LiGdO2 (Pnma)

The starting structure is Materials Project mp-21332.

Method
VASP relaxed the atoms and the lattice in PBE+U, with PBE PAW potentials (Li_sv, O, Gd), a 520 eV cutoff, Gaussian smearing of 0.05 eV, U = 6 eV on Gd f and 2×7×4 k-points along the computed cell's own vectors. The spins are collinear and spin–orbit coupling is left out, so no moment has an orbital part. An atom's moment is the part within a sphere round it, so the atoms' moments needn't add up to the cell's. In a test, a search of spin orders like the one below ended with antiparallel spins for three in four known antiferromagnets, and with parallel ones for seven in eight ferromagnets.

Computing times, on virtual CPUs of a shared Intel Xeon server
Method | k-points | Work | Runs | Total CPU time
PBE+U (VASP) | 2×7×4 | 1 cell of 16 atoms, relaxed | 6 | 3.9 h
A total includes any relaxation, mostly from another method's geometry, and further runs for band edges, spin states, other properties or references, whose cells and meshes can differ.

The PBE+U formation energy is against the pure elements, each relaxed by the same method. It includes the fitted corrections of Wang et al. (2021) that the Materials Project uses: −0.687 eV for each O. In a test on known compounds, such values lay typically 0.05 eV per atom from measured enthalpies, and over 0.18 in one case of ten. It doesn't show whether the crystal is stable against other compounds.

Structure
The crystal is orthorhombic (Pnma). Its 16-atom cell in fractional coordinates:
a, b, c = 11.446, 3.459, 5.355 Å; α, β, γ = 90°, 90°, 90°
Li 0.0652 0.75 0.4045
Li 0.4348 0.25 0.9045
Li 0.5652 0.75 0.0955
Li 0.9348 0.25 0.5955
O 0.9726 0.25 0.2443
O 0.4726 0.25 0.2557
O 0.0274 0.75 0.7557
O 0.5274 0.75 0.7443
O 0.7978 0.25 0.7995
O 0.2022 0.75 0.2005
O 0.7022 0.75 0.2995
O 0.2978 0.25 0.7005
Gd 0.6405 0.25 0.5442
Gd 0.3595 0.75 0.4558
Gd 0.8595 0.75 0.0442
Gd 0.1405 0.25 0.9558

Spin moments in μB, in the same order of atoms:
PBE+U: 0.00 0.00 0.00 0.00 0.01 0.01 −0.01 −0.01 0.01 −0.01 −0.01 0.01 6.84 −6.84 −6.84 6.84

Results
Net spin moment of the 16-atom cell: PBE+U gives 0.00 μB
Formation energy: PBE+U gives −3.209 eV/atom
Volume: PBE+U gives 13.25 Å³ per atom

In PBE+U the state given has antiparallel spins that cancel, and a gap at the computed k-points. Its spins started with sizes of 7 μB on Gd. The crystal was first relaxed from a start with parallel spins, and two other patterns of signs were then tried at that geometry. The lower lay 1 meV per atom of Gd below the first state, so it was relaxed in its turn and is the one given. The first had parallel spins, with a net moment of 28.00 μB for this cell. So small a difference leaves the true order open. The relaxation kept the symmetry of the atoms and their starting spins. Any distortions of under 0.02 Å were then averaged out.

Experiment
The measured lattice constant b is 3.448 Å (Gondrand et al., 1963), while PBE+U gives 3.459 Å. The measured lattice constant c is 5.326 Å (Gondrand et al., 1963), while PBE+U gives 5.355 Å. The measured lattice constant a is 11.34 Å (Gondrand et al., 1963), while PBE+U gives 11.446 Å.